Relaxed structures: TiNb3Ga2

The outermost plane of Ga on both faces of a (010) film of TiNb3Ga2 was replaced by Al, Zn or In. The film has 12 atoms in its cell. They relaxed, at the in-plane lattice that an earlier step gave it.

A (010) film of TiNb3Ga2, about 13 Å thick (on the ordered crystal's own axes), relaxed in PBEsol:
12
Lattice="4.2121 0 0 0 3.5608 0 0 0 23.8856" pbc="T T F"
Ga 0 0 6.61
Nb 2.106 1.78 6.602
Nb 2.106 0 8.697
Ti 0 1.78 8.665
Ga 0 0 10.793
Nb 2.106 1.78 10.903
Nb 2.106 0 12.982
Ga 0 1.78 13.092
Ti 0 0 15.221
Nb 2.106 1.78 15.188
Nb 2.106 0 17.283
Ga 0 1.78 17.275

A (010) film of TiNb3Ga2, about 13 Å thick (on the ordered crystal's own axes), with Al for the outermost Ga, relaxed in PBEsol:
12
Lattice="4.2121 0 0 0 3.5608 0 0 0 23.6817" pbc="T T F"
Al 0 0 6.45
Nb 2.106 1.78 6.511
Nb 2.106 0 8.603
Ti 0 1.78 8.556
Ga 0 0 10.691
Nb 2.106 1.78 10.8
Nb 2.106 0 12.881
Ga 0 1.78 12.991
Ti 0 0 15.126
Nb 2.106 1.78 15.079
Nb 2.106 0 17.17
Al 0 1.78 17.231

A (010) film of TiNb3Ga2, about 13 Å thick (on the ordered crystal's own axes), with Zn for the outermost Ga, relaxed in PBEsol:
12
Lattice="4.2121 0 0 0 3.5608 0 0 0 23.6817" pbc="T T F"
Zn 0 0 6.552
Nb 2.106 1.78 6.6
Ti 0 1.78 8.528
Nb 2.106 0 8.59
Ga 0 0 10.686
Nb 2.106 1.78 10.815
Nb 2.106 0 12.867
Ga 0 1.78 12.996
Nb 2.106 1.78 15.092
Ti 0 0 15.154
Nb 2.106 0 17.082
Zn 0 1.78 17.13

A (010) film of TiNb3Ga2, about 13 Å thick (on the ordered crystal's own axes), with In for the outermost Ga, relaxed in PBEsol:
12
Lattice="4.2121 0 0 0 3.5608 0 0 0 23.6817" pbc="T T F"
In 0 0 6.124
Nb 2.106 1.78 6.528
Ti 0 1.78 8.534
Nb 2.106 0 8.622
Ga 0 0 10.685
Nb 2.106 1.78 10.798
Nb 2.106 0 12.884
Ga 0 1.78 12.997
Ti 0 0 15.148
Nb 2.106 1.78 15.06
Nb 2.106 0 17.153
In 0 1.78 17.557
